CoB2SnO6 (R-3)

The starting structure is that of MnB2SnO6 (R-3), with Mn replaced by Co.

Method
VASP relaxed the atoms and the lattice in PBE+U, with PBE PAW potentials (B, O, Co, Sn_d), a 520 eV cutoff, Gaussian smearing of 0.05 eV, U = 3.32 eV on Co d and 6×6×6 k-points along the computed cell's own vectors. r2SCAN was run once at that geometry, with no U, from the same starting spins. The spins are collinear and spin–orbit coupling is left out, so no moment has an orbital part. An atom's moment is the part within a sphere round it, so the atoms' moments needn't add up to the cell's. In a test, such moments on V to Ni lay typically 0.2 to 0.4 μB from measured ordered moments. In a test, a search of spin orders like the one below ended with antiparallel spins for three in four known antiferromagnets, and with parallel ones for seven in eight ferromagnets.

Computing times, on virtual CPUs of a shared server
Method | k-points | Work | Runs | Total CPU time
PBE+U (VASP) | 6×6×6 | 1 cell of 10 atoms, relaxed | 6 | 1.9 h
r2SCAN (VASP) | 6×6×6 | 1 cell of 10 atoms, fixed geometry | 1 | 12 min
A total includes any relaxation, mostly from another method's geometry, and further runs for band edges, spin states, other properties or references, whose cells and meshes can differ.

The PBE+U formation energy is against the pure elements, each relaxed by the same method but with no U on Co. It includes the fitted corrections of Wang et al. (2021) that the Materials Project uses: −0.687 eV for each O and −1.638 eV for each Co. In a test on known compounds, such values lay typically 0.05 eV per atom from measured enthalpies, and over 0.18 in one case of ten. It doesn't show whether the crystal is stable against other compounds.

Structure
The crystal is trigonal, R-3 (No. 148, hexagonal axes), with a = 4.779 Å, c = 15.120 Å. These and the sites are of the conventional cell, and the computed one has 10 atoms.

Element | Site | Position | Spin moment in PBE+U (μB) | Spin moment in r2SCAN (μB)
B | 6c | 0, 0, 0.2483 | 0.00 | 0.00
O | 18f | 0.0029, 0.2917, 0.2485 | 0.03 | 0.04
Co | 3a | 0, 0, 0 | 2.76 | 2.73
Sn | 3b | 0, 0, 1/2 | 0.01 | 0.01

Results
Net spin moment of the 10-atom cell: PBE+U gives 3.00 μB, r2SCAN gives 3.00 μB
Formation energy: PBE+U gives −2.326 eV/atom
Volume: PBE+U gives 9.97 Å³ per atom

In PBE+U the state given has parallel spins, and a gap at the computed k-points. Its spins started with sizes of 4 μB on Co. The crystal was first relaxed from a start with parallel spins, and two other patterns of signs were then tried at that geometry. The first state is the one given. The nearest other had antiparallel spins that cancel, and lay within 1 meV per atom of Co of it, above or below. So small a difference leaves the true order open. The relaxation kept the symmetry of the atoms and their starting spins. Any distortions of under 0.02 Å were then averaged out.

Experiment
The measured lattice constant a is 4.72254 Å at 300 K (Zhao et al., 2026), while PBE+U gives 4.779 Å. The measured lattice constant c is 14.9108 Å at 300 K (Zhao et al., 2026), while PBE+U gives 15.120 Å. The measured saturation moment per atom is 0.213 μB at 2 K (Zhao et al., 2026; it includes the orbital moment), while PBE+U gives 0.30 μB.